Computed properties of Fe2Hf3Si4 (C2/m)

The starting structure is a calculated one from the Alexandria database (agm003338334).

Method
We optimised the atoms and lattice with plane-wave r2SCAN in VASP, keeping the symmetry. For comparison we relaxed it with PBEsol (Quantum ESPRESSO) and the machine-learned potential PET-OMat-S.

Computing times, on virtual CPUs of a shared Intel Xeon server
Method | k-points | One run
r2SCAN (VASP) | 9×9×5 | not given
r2SCAN (GPAW) | 9×9×5 | 4.7 min on 8 CPUs
PBEsol (Quantum ESPRESSO) | 9×9×5 | not given
OFR2 (VASP) | 9×9×5 | not given
PET-OMat-S | n/a | under 1 s on 1 CPU
PBEsol+DMFT (w2dynamics) | 10×10×6 | not given
One run is the wall time to compute the 9-atom cell from scratch, at fixed geometry with those k-points, plus any analysis of its bands, orbitals and charges, which differs between methods. DMFT's k-points and times are for primitive cells, which can have fewer atoms, and one run covers its bands and all the iterations of its loop.

The properties listed below are for a state with no moment on Fe. The density of states is a broadened average over interpolated bands, and can be 20% or more from the value at the Fermi level itself.

Structure
The crystal is monoclinic (C2/m). Its primitive cell in extended XYZ format, in Å:
9
Lattice="4.8616 -1.9512 0.0071 4.8616 1.9512 0.0071 -2.3918 0 7.05" pbc="T T T"
Si -0.085 0 2.847
Si 7.417 0 4.217
Si 0.558 0 6.519
Si 6.773 0 0.545
Fe 1.528 0 4.494
Fe 5.803 0 2.57
Hf 0 0 0
Hf 2.891 0 2.173
Hf 4.44 0 4.891

Properties
Formation energy (eV/atom): r2SCAN gives −0.629, PBEsol gives −0.789, PET-OMat-S gives −0.711
Volume per atom (Å³): r2SCAN gives 14.87, PBEsol gives 14.71, PET-OMat-S gives 15.11
Bulk modulus (GPa): PET-OMat-S gives 166
Density of states at E_F (states/eV per atom): r2SCAN gives 0.43, PBEsol gives 0.49

It has no band gap in r2SCAN, and the states at the Fermi level are mainly Fe d and Hf d. Dynamical mean-field theory (PBEsol+DMFT in w2dynamics; U = 6.6 eV and J = 0.82 eV on Fe d) describes the paramagnet at 600 K. Such results depend on U and J. The paramagnet is a Fermi liquid. It has a mass enhancement of 1.2 and no large unscreened d moment.

Stability
At 0 K, PET-OMat-S finds no imaginary vibration in a supercell of 72 atoms.